Relaxed structures: MnFeSi2

One point defect at a time was put into MnFeSi2: Si vacancy; Fe vacancy; Si-on-Fe antisite. The perfect cell has 32 atoms. Its lattice was held, and the atoms relaxed.

A neutral Si vacancy in MnFeSi2 (P4/mmm), 32-atom cell, spin-polarized, relaxed in r2SCAN:
{"group": "Immm", "cell": {"a": 7.771, "b": 7.771, "c": 10.947}, "sites": [["Fe", "8l", 0, 0.2515, 0.1279], ["Fe", "8l", 0, 0.2566, 0.3756], ["Mn", "8m", 0.2407, 0, 0.1165], ["Mn", "8m", 0.2468, 0, 0.3712], ["Si", "2b", 0, 0.5, 0.5], ["Si", "2c", 0, 0, 0.5], ["Si", "2d", 0, 0.5, 0], ["Si", "4i", 0, 0, 0.2518], ["Si", "4j", 0, 0.5, 0.2445], ["Si", "8k", 0.25, 0.25, 0.25], ["Si", "8n", 0.2445, 0.2615, 0]]}

A neutral Si vacancy in MnFeSi2 (P4/mmm), 32-atom cell, spin-polarized, relaxed in PBEsol:
{"group": "Immm", "cell": {"a": 7.779, "b": 7.779, "c": 10.968}, "sites": [["Fe", "8l", 0, 0.2468, 0.3726], ["Fe", "8l", 0, 0.247, 0.1245], ["Mn", "8m", 0.2453, 0.5, 0.3798], ["Mn", "8m", 0.2474, 0.5, 0.1273], ["Si", "2a", 0, 0, 0], ["Si", "2c", 0, 0, 0.5], ["Si", "2d", 0, 0.5, 0], ["Si", "4i", 0, 0, 0.2507], ["Si", "4j", 0, 0.5, 0.2525], ["Si", "8k", 0.25, 0.25, 0.25], ["Si", "8n", 0.245, 0.2455, 0.5]]}

A neutral Fe vacancy in MnFeSi2 (P4/mmm), 32-atom cell, spin-polarized, relaxed in r2SCAN (doubtful):
{"group": "I4/mmm", "cell": {"a": 7.771, "c": 10.947}, "sites": [["Fe", "2b", 0, 0, 0.5], ["Fe", "4c", 0, 0.5, 0], ["Fe", "4d", 0, 0.5, 0.25], ["Fe", "4e", 0, 0, 0.2526], ["Mn", "8f", 0.25, 0.25, 0.25], ["Mn", "8h", 0.2477, 0.2477, 0.5], ["Si", "16n", 0, 0.246, 0.1225], ["Si", "16n", 0, 0.252, 0.3745]]}

A neutral Fe vacancy in MnFeSi2 (P4/mmm), 32-atom cell, spin-polarized, relaxed in PBEsol:
{"group": "I4/mmm", "cell": {"a": 7.779, "c": 10.968}, "sites": [["Fe", "2b", 0, 0, 0.5], ["Fe", "4c", 0, 0.5, 0], ["Fe", "4d", 0, 0.5, 0.25], ["Fe", "4e", 0, 0, 0.254], ["Mn", "8f", 0.25, 0.25, 0.25], ["Mn", "8h", 0.2488, 0.2488, 0.5], ["Si", "16n", 0, 0.2455, 0.1232], ["Si", "16n", 0, 0.2523, 0.3746]]}

A neutral Si-on-Fe antisite in MnFeSi2 (P4/mmm), 32-atom cell, relaxed in r2SCAN:
{"group": "I4/mmm", "cell": {"a": 7.771, "c": 10.947}, "sites": [["Fe", "2b", 0, 0, 0.5], ["Fe", "4c", 0, 0.5, 0], ["Fe", "4d", 0, 0.5, 0.25], ["Fe", "4e", 0, 0, 0.2509], ["Mn", "8f", 0.25, 0.25, 0.25], ["Mn", "8h", 0.241, 0.241, 0], ["Si", "2a", 0, 0, 0], ["Si", "16n", 0, 0.2496, 0.3765], ["Si", "16n", 0, 0.2598, 0.1332]]}

A neutral Si-on-Fe antisite in MnFeSi2 (P4/mmm), 32-atom cell, relaxed in PBEsol:
{"group": "I4/mmm", "cell": {"a": 7.779, "c": 10.968}, "sites": [["Fe", "2b", 0, 0, 0.5], ["Fe", "4c", 0, 0.5, 0], ["Fe", "4d", 0, 0.5, 0.25], ["Fe", "4e", 0, 0, 0.2505], ["Mn", "8f", 0.25, 0.25, 0.25], ["Mn", "8h", 0.2419, 0.2419, 0], ["Si", "2a", 0, 0, 0], ["Si", "16n", 0, 0.2489, 0.3766], ["Si", "16n", 0, 0.2592, 0.1324]]}
